Relaxed structures: In3GaO6

In In3GaO6, one Ga atom in 4 was replaced by Al, Ge or Cd. All runs used one cell of 40 atoms, in which the atoms and the lattice relaxed.

Al substituting for Ga in In3GaO6 (R3), 1 in 4, relaxed in PBE (VASP):
{"group": "R3", "cell": {"a": 10.877, "c": 14.403}, "sites": [["Al", "3a", 0, 0, 0.1503], ["Ga", "9b", 0.0002, 0.5, 0.1477], ["In", "3a", 0, 0, 0.3615], ["In", "3a", 0, 0, 0.642], ["In", "3a", 0, 0, 0.8577], ["In", "9b", 0.002, 0.5008, 0.8575], ["In", "9b", 0.1664, 0.3337, 0.9755], ["In", "9b", 0.1672, 0.8314, 0.6957], ["O", "9b", 0.0189, 0.8537, 0.0859], ["O", "9b", 0.0201, 0.3483, 0.0837], ["O", "9b", 0.0247, 0.1888, 0.5794], ["O", "9b", 0.025, 0.6882, 0.5798], ["O", "9b", 0.143, 0.0061, 0.2431], ["O", "9b", 0.1522, 0.6723, 0.0842], ["O", "9b", 0.1617, 0.1482, 0.7514], ["O", "9b", 0.1627, 0.4745, 0.579]]}

Cd substituting for Ga in In3GaO6 (R3), 1 in 4, spin-polarized, relaxed in PBE (VASP):
{"group": "R3", "cell": {"a": 10.995, "c": 14.572}, "sites": [["Cd", "3a", 0, 0, 0.1417], ["Ga", "9b", 0.167, 0.8326, 0.48], ["In", "3a", 0, 0, 0.3609], ["In", "3a", 0, 0, 0.6424], ["In", "3a", 0, 0, 0.8569], ["In", "9b", 0.0008, 0.5019, 0.641], ["In", "9b", 0.0051, 0.502, 0.359], ["In", "9b", 0.1689, 0.8305, 0.19], ["O", "9b", 0.0031, 0.1529, 0.2542], ["O", "9b", 0.0165, 0.345, 0.0871], ["O", "9b", 0.0218, 0.8282, 0.0808], ["O", "9b", 0.0253, 0.6896, 0.5773], ["O", "9b", 0.0259, 0.1874, 0.5795], ["O", "9b", 0.1539, 0.6692, 0.0853], ["O", "9b", 0.1606, 0.1447, 0.7509], ["O", "9b", 0.1649, 0.4759, 0.5808]]}
